Crystal record: Ba4Sb3 (I-43d)

This crystal was built from Ba4Bi3 (I-43d) by replacing Bi by Sb.

Structure relaxed by PBEsol in the program VASP. Relaxed separately: the machine-learned potential SevenNet-0.

Computing times, on virtual CPUs of a shared server
Method | k-points | One run
PBEsol (VASP) | 4×4×4 | 3.4 min on 2 CPUs
SevenNet-0 | n/a | under 1 s on 1 CPU
One run is the wall time to compute the 14-atom cell from scratch, at fixed geometry with those k-points, plus any analysis of its bands, orbitals and charges, which differs between methods.

The density of states is a broadened average over interpolated bands, and can be 20% or more from the value at the Fermi level itself. The orbitals' densities at the program's own Fermi level add up to more than the PBEsol density of states. Two such values in three are over 10% too low, and some by half.

The crystal is cubic, I-43d (No. 220), with a = 10.372 Å. Its sites are Ba 16c (0.0732, 0.0732, 0.0732); Sb 12a (0, 1/4, 0.3750).

Method | Formation energy (eV/atom) | Volume per atom (Å³) | Bulk modulus (GPa) | Density of states within 0.4 eV of E_F (states/eV per atom)
PBEsol | −1.024 | 39.84 | n/a | 0.62
SevenNet-0 | −1.130 | 42.38 | 24 | n/a

It has no band gap in PBEsol, and the states at the Fermi level are mainly Sb p.

At 0 K, SevenNet-0 finds no imaginary vibration at the zone centre.